Computed properties of MnFe3Ni2 (P4/mmm)

The starting structure is that of NiFe (P4/mmm), with 1/3 of the Ni replaced by Mn in one ordered arrangement.

The geometry is from PBEsol (VASP, 500 eV cutoff) under symmetry constraints. Single-point runs followed with LAK (VASP). Values from the machine-learned potential PET-OMat-S follow a separate relaxation.

Computing times, on virtual CPUs of a shared server
Method | k-points | One run
PBEsol (VASP) | 16×16×4 | 2.4 min on 8 CPUs
LAK (VASP) | 16×16×4 | 7.6 min on 12 CPUs
PET-OMat-S | n/a | under 1 s on 1 CPU
One run is the wall time to compute the 6-atom cell from scratch, at fixed geometry with those k-points, plus any analysis of its bands, orbitals and charges, which differs between methods.

The density of states is a broadened average over interpolated bands, and can be 20% or more from the value at the Fermi level itself. The formation energy's elemental references include antiferromagnetic fcc Mn. Bulk MnFe3Ni2 was computed with parallel spins. At its relaxed geometry under PBEsol, one antiparallel start ends about 70 meV per magnetic atom higher, and no other order was tried. The k-mesh alone can make changes of about 3% in the density of states, so its trend here is hardly resolved.

data_MnFe3Ni2
_symmetry_space_group_name_H-M 'P4/mmm'
_symmetry_Int_Tables_number 123
_cell_length_a 2.452
_cell_length_b 2.452
_cell_length_c 10.579
_cell_angle_alpha 90
_cell_angle_beta 90
_cell_angle_gamma 90
loop_
_atom_site_label
_atom_site_fract_x
_atom_site_fract_y
_atom_site_fract_z
Mn1 0.5 0.5 0.5
Fe1 0 0 0.3357
Fe2 0 0 0
Ni1 0.5 0.5 0.168

Property | Method and value
Formation energy (eV/atom) | PET-OMat-S gives −0.011
Bulk modulus (GPa) | PET-OMat-S gives 142
Density of states within 0.4 eV of E_F (states/eV per atom) | LAK gives 0.48

At 0 K, PET-OMat-S finds no imaginary vibration at the zone centre.